Relaxed structures: V2Al5

A uniaxial stress strained V2Al5 along [100]. Positive strain is tensile. The atoms and the rest of the lattice relaxed, so that the only stress is the imposed one.

V2Al5 (P4/mbm), -1% uniaxial strain along [100], relaxed in PBEsol (VASP):
{"group": "Pbam", "cell": {"a": 8.87, "b": 8.98, "c": 2.699}, "sites": [["Al", "2c", 0, 0.5, 0], ["Al", "4g", 0.0621, 0.7915, 0], ["Al", "4g", 0.2056, 0.0612, 0], ["V", "4h", 0.1795, 0.3205, 0.5]]}

V2Al5 (P4/mbm), -0.5% uniaxial strain along [100], relaxed in PBEsol (VASP):
{"group": "Pbam", "cell": {"a": 8.915, "b": 8.97, "c": 2.698}, "sites": [["Al", "2c", 0, 0.5, 0], ["Al", "4g", 0.0619, 0.7921, 0], ["Al", "4g", 0.2064, 0.0614, 0], ["V", "4h", 0.1795, 0.3205, 0.5]]}

V2Al5 (P4/mbm), +0.5% uniaxial strain along [100], relaxed in PBEsol (VASP):
{"group": "Pbam", "cell": {"a": 8.949, "b": 9.004, "c": 2.694}, "sites": [["Al", "2c", 0, 0.5, 0], ["Al", "4g", 0.062, 0.208, 0], ["Al", "4g", 0.2066, 0.9385, 0], ["V", "4h", 0.1794, 0.6794, 0.5]]}

V2Al5 (P4/mbm), +1% uniaxial strain along [100], relaxed in PBEsol (VASP):
{"group": "Pbam", "cell": {"a": 8.94, "b": 9.049, "c": 2.692}, "sites": [["Al", "2c", 0, 0.5, 0], ["Al", "4g", 0.0622, 0.2088, 0], ["Al", "4g", 0.206, 0.9387, 0], ["V", "4h", 0.1794, 0.6794, 0.5]]}

V2Al5 (P4/mbm), +1% uniaxial strain along [100], other dimensions held, relaxed in PBEsol (VASP):
{"group": "Pbam", "cell": {"a": 8.96, "b": 9.049, "c": 2.696}, "sites": [["Al", "2c", 0, 0.5, 0], ["Al", "4g", 0.0622, 0.2086, 0], ["Al", "4g", 0.2063, 0.9386, 0], ["V", "4h", 0.1794, 0.6793, 0.5]]}
